Crystal record: NaH3NBr (P21)

NaH3NBr was built from LiH3NI (P21) by replacing I by Br, then replacing Li by Na.

The geometry is from PBEsol (VASP, 520 eV cutoff) under symmetry constraints. Single-point runs followed with the hybrid HSE06 (Quantum ESPRESSO). Values from the machine-learned potential MACE-MPA-0+D3(BJ) follow a separate relaxation.

Computing times, on virtual CPUs of a shared Intel Xeon server
Method | k-points | One run
PBEsol (VASP) | 6×5×4 | not given
r2SCAN (Quantum ESPRESSO) | 6×5×4 | 5.6 min on 8 CPUs
OFR2 (VASP) | 6×5×4 | not given
HSE06 (Quantum ESPRESSO) | 4×3×2 | 4.9 min on 16 CPUs
DD-PBE0 (VASP) | 4×3×2 | not given
HSE06+BSE (VASP) | 6×4×3 | not given
MACE-MPA-0+D3(BJ) | n/a | under 1 s on 1 CPU
One run is the wall time to compute the 12-atom cell from scratch, at fixed geometry with those k-points, plus any analysis of its bands, orbitals and charges, which differs between methods. One run of DD-PBE0 (VASP) leaves out the run for its permittivity. The time of a method with +BSE in its name includes its semilocal bands and screening, but not the run whose gap it borrows.

The formation energy's elemental references include the Br2 molecule.

The crystal is monoclinic (P21). Its primitive cell in extended XYZ format, in Å:
12
Lattice="4.406 0 -0.1216 0 6.3193 0 -2.1035 0 7.0668" pbc="T T T"
H 0.447 3.861 1.248
H 1.856 0.701 5.697
H 0.831 4.965 0.09
H 1.472 1.805 6.856
H -1.362 1.44 6.699
H 3.664 4.599 0.246
Na 0.003 0.184 2.447
Na 2.299 3.344 4.498
N 0.156 4.762 0.842
N 2.147 1.602 6.103
Br 0.108 5.125 4.944
Br 2.194 1.965 2.001

Band gap (eV): PBEsol gives 4.06, HSE06 gives 5.33
Formation energy (eV/atom): PBEsol gives −0.822, MACE-MPA-0+D3(BJ) gives −0.922
Volume per atom (Å³): PBEsol gives 16.26, MACE-MPA-0+D3(BJ) gives 15.76
Bulk modulus (GPa): MACE-MPA-0+D3(BJ) gives 18
Harmonic-mean electron mass (m_e): PBEsol gives 0.419
Harmonic-mean hole mass (m_e): PBEsol gives 3.20

In PBEsol the gap is nearly direct; the valence edge is mainly N p and Br p. The hybrid DD-PBE0 in the program VASP disagrees on the band gap, giving 7.44 eV. Excitons were added by the Bethe-Salpeter equation (HSE06+BSE, in VASP), on r2SCAN bands moved rigidly to the gap of HSE06. In tests, such excitons' binding energies lay 10 to 90% above those of published calculations. The ions are held still. In a polar crystal their screening weakens the real binding, at times severalfold if it is well under 1 eV. The equation's k-mesh and limited bands can put its refractive index 5% off, or 10% near the absorption edge. HSE06's gap is often 1 to 3 eV too narrow in a wide-gap crystal, and about 1 eV in a thin film, which puts the excitons too low by as much, and an index up to 15% too high. In HSE06+BSE, the lowest direct exciton's binding energy is 1.27 eV, the lowest bright exciton's energy is 4.09 eV and the mean refractive index at 589 nm is 1.74. The binding energy counts from the smallest direct gap, and that exciton is bright.

At 0 K, MACE-MPA-0+D3(BJ) finds no imaginary vibration in a supercell of 48 atoms.